Relaxed structures: Cs2NaYbCl6

In Cs2NaYbCl6, every Cl atom was replaced by F or I. Each began in the structure of Cs2NaYbCl6, and the atoms and the lattice relaxed within its symmetry.

Cs2NaYbCl6 (Fm-3m), relaxed in HSE06 (VASP):
{"group": "Fm-3m", "cell": {"a": 10.753}, "sites": [["Cl", "24e", 0, 0, 0.2599], ["Cs", "8c", 0.25, 0.25, 0.25], ["Na", "4a", 0, 0, 0], ["Yb", "4b", 0, 0, 0.5]]}

Cs2NaYbCl6 (Fm-3m), relaxed in r2SCAN (VASP):
{"group": "Fm-3m", "cell": {"a": 10.647}, "sites": [["Cl", "24e", 0, 0, 0.2579], ["Cs", "8c", 0.25, 0.25, 0.25], ["Na", "4a", 0, 0, 0], ["Yb", "4b", 0, 0, 0.5]]}

Cs2NaYbCl6 (Fm-3m), relaxed in mBEEF (VASP):
{"group": "Fm-3m", "cell": {"a": 10.742}, "sites": [["Cl", "24e", 0, 0, 0.2593], ["Cs", "8c", 0.25, 0.25, 0.25], ["Na", "4a", 0, 0, 0], ["Yb", "4b", 0, 0, 0.5]]}

Cs2NaYbCl6 (Fm-3m), relaxed in r2SCAN+rVV10 (VASP):
{"group": "Fm-3m", "cell": {"a": 10.543}, "sites": [["Cl", "24e", 0, 0, 0.2564], ["Cs", "8c", 0.25, 0.25, 0.25], ["Na", "4a", 0, 0, 0], ["Yb", "4b", 0, 0, 0.5]]}

Cs2NaYbF6 (Fm-3m), relaxed in PBEsol (VASP):
{"group": "Fm-3m", "cell": {"a": 8.925}, "sites": [["Cs", "8c", 0.25, 0.25, 0.25], ["F", "24e", 0, 0, 0.2626], ["Na", "4a", 0, 0, 0], ["Yb", "4b", 0, 0, 0.5]]}

Cs2NaYbF6 (Fm-3m), relaxed in r2SCAN (VASP):
{"group": "Fm-3m", "cell": {"a": 8.936}, "sites": [["Cs", "8c", 0.25, 0.25, 0.25], ["F", "24e", 0, 0, 0.2622], ["Na", "4a", 0, 0, 0], ["Yb", "4b", 0, 0, 0.5]]}

Cs2NaYbF6 (Fm-3m), relaxed in mBEEF (VASP):
{"group": "Fm-3m", "cell": {"a": 9.036}, "sites": [["Cs", "8c", 0.25, 0.25, 0.25], ["F", "24e", 0, 0, 0.2644], ["Na", "4a", 0, 0, 0], ["Yb", "4b", 0, 0, 0.5]]}

Cs2NaYbF6 (Fm-3m), relaxed in r2SCAN+rVV10 (VASP):
{"group": "Fm-3m", "cell": {"a": 8.868}, "sites": [["Cs", "8c", 0.25, 0.25, 0.25], ["F", "24e", 0, 0, 0.2608], ["Na", "4a", 0, 0, 0], ["Yb", "4b", 0, 0, 0.5]]}

Cs2NaYbI6 (Fm-3m), unstable to distortion according to a learned potential, relaxed in PBEsol (VASP):
{"group": "Fm-3m", "cell": {"a": 12.014}, "sites": [["Cs", "8c", 0.25, 0.25, 0.25], ["I", "24e", 0, 0, 0.2559], ["Na", "4a", 0, 0, 0], ["Yb", "4b", 0, 0, 0.5]]}

Cs2NaYbI6 (Fm-3m), unstable to distortion according to a learned potential, relaxed in r2SCAN (VASP):
{"group": "Fm-3m", "cell": {"a": 12.174}, "sites": [["Cs", "8c", 0.25, 0.25, 0.25], ["I", "24e", 0, 0, 0.2564], ["Na", "4a", 0, 0, 0], ["Yb", "4b", 0, 0, 0.5]]}

Cs2NaYbI6 (Fm-3m), unstable to distortion according to a learned potential, relaxed in mBEEF (VASP):
{"group": "Fm-3m", "cell": {"a": 12.277}, "sites": [["Cs", "8c", 0.25, 0.25, 0.25], ["I", "24e", 0, 0, 0.2577], ["Na", "4a", 0, 0, 0], ["Yb", "4b", 0, 0, 0.5]]}

Cs2NaYbI6 (Fm-3m), unstable to distortion according to a learned potential, relaxed in r2SCAN+rVV10 (VASP):
{"group": "Fm-3m", "cell": {"a": 12.033}, "sites": [["Cs", "8c", 0.25, 0.25, 0.25], ["I", "24e", 0, 0, 0.2548], ["Na", "4a", 0, 0, 0], ["Yb", "4b", 0, 0, 0.5]]}
